Crystal record: Ni4Pd3In3 (P2/m)

Ni4Pd3In3 was built from Ni4Cu3In3 (P2/m; itself made from Ni2In3 by substitution) by replacing Cu by Pd.

r2SCAN: meta-GGA DFT, gave the structure
HISS: hybrid DFT, relaxed for itself
PBEsol: plane-wave DFT, relaxed for itself
MACE-MPA-0: machine-learned potential, relaxed for itself

Computing times, on virtual CPUs of a shared AMD EPYC server
Method | k-points | One run
r2SCAN | 6×8×4 | 77 s on 1 CPU
PBEsol | 6×8×4 | 58 s on 1 CPU
r2SCAN (second run) | 6×8×4 | 72 s on 1 CPU
HISS | 6×8×4 | 77 s on 6 CPUs
MACE-MPA-0 | n/a | under 1 s on 1 CPU
One run is the wall time to compute the 10-atom cell from scratch, at fixed geometry with those k-points, plus any analysis of its bands, orbitals and charges, which differs between methods.

The properties listed below are for a state with no moment on Ni. HISS tends to make a metal's bands too wide and its moments too large, so a GGA is often nearer to measurement. HISS is a doubly range-separated hybrid on PBE, with exact exchange only at middle range. The density of states is a broadened average over interpolated bands, and can be 20% or more from the value at the Fermi level itself.

The crystal is monoclinic (P2/m). Its primitive cell in extended XYZ format, in Å:
10
Lattice="5.1984 0 -0.4482 0 3.7979 0 -0.6176 0 8.0738" pbc="T T T"
Ni 0.198 1.899 6.525
Ni 4.002 0 5.11
Ni 0.579 0 2.515
Ni 4.383 1.899 1.1
Pd 2.794 1.899 6.643
Pd 1.787 1.899 0.982
Pd -0.309 1.899 4.037
In 1.44 0 5.111
In 0 0 0
In 3.141 0 2.515

Property | Method and value
Formation energy (eV/atom) | r2SCAN gives −0.097, PBEsol gives −0.090, MACE-MPA-0 gives −0.100
Volume per atom (Å³) | r2SCAN gives 15.83, HISS gives 15.70, PBEsol gives 15.57, MACE-MPA-0 gives 16.47
Bulk modulus (GPa) | r2SCAN gives 133, PBEsol gives 139, MACE-MPA-0 gives 107
Density of states at E_F (states/eV per atom) | r2SCAN gives 0.74, HISS gives 0.37, PBEsol gives 0.79
Shear modulus (GPa) | r2SCAN gives 33, PBEsol gives 35, MACE-MPA-0 gives 35
Debye temperature from elasticity (K) | r2SCAN gives 250, PBEsol gives 258, MACE-MPA-0 gives 259

It has no band gap in r2SCAN. It has none in HISS either. The hybrid HSE06 in a DFT program has no result, as its relaxation didn't settle in 14 steps.

At 0 K, PBEsol finds no imaginary vibration at the zone centre.